Relaxed structures: BaCaHf2O6

In BaCaHf2O6, every Ba atom was replaced by Sr or Pb. Each began in the structure of BaCaHf2O6, and the atoms and the lattice relaxed within its symmetry.

SrCaHf2O6 (Pmm2), unstable to distortion according to a learned potential, relaxed in PBEsol (VASP):
{"group": "Pmm2", "cell": {"a": 4.071, "b": 5.743, "c": 5.852}, "sites": [["Ca", "1a", 0, 0, 0.0709], ["Hf", "1c", 0.5, 0, 0.5044], ["Hf", "1d", 0.5, 0.5, 0.9987], ["O", "1a", 0, 0, 0.4658], ["O", "1b", 0, 0.5, 0.9853], ["O", "2h", 0.5, 0.2355, 0.2269], ["O", "2h", 0.5, 0.2638, 0.7261], ["Sr", "1b", 0, 0.5, 0.5286]]}

PbCaHf2O6 (Pmm2), unstable to distortion according to a learned potential, relaxed in PBEsol (VASP):
{"group": "Pmm2", "cell": {"a": 4.068, "b": 5.753, "c": 5.91}, "sites": [["Ca", "1a", 0, 0, 0.0745], ["Hf", "1c", 0.5, 0, 0.5009], ["Hf", "1d", 0.5, 0.5, 0.0067], ["O", "1a", 0, 0, 0.4651], ["O", "1b", 0, 0.5, 0.9644], ["O", "2h", 0.5, 0.2287, 0.217], ["O", "2h", 0.5, 0.2616, 0.727], ["Pb", "1b", 0, 0.5, 0.5602]]}

SrCaHf2O6 (Pmm2), held on the lattice of BaCaHf2O6, relaxed in PBEsol (VASP):
{"group": "Pmm2", "cell": {"a": 4.098, "b": 5.801, "c": 5.87}, "sites": [["Ca", "1a", 0, 0, 0.0733], ["Hf", "1c", 0.5, 0, 0.5043], ["Hf", "1d", 0.5, 0.5, 0.9985], ["O", "1a", 0, 0, 0.4664], ["O", "1b", 0, 0.5, 0.9845], ["O", "2h", 0.5, 0.2355, 0.2259], ["O", "2h", 0.5, 0.2638, 0.7249], ["Sr", "1b", 0, 0.5, 0.5311]]}
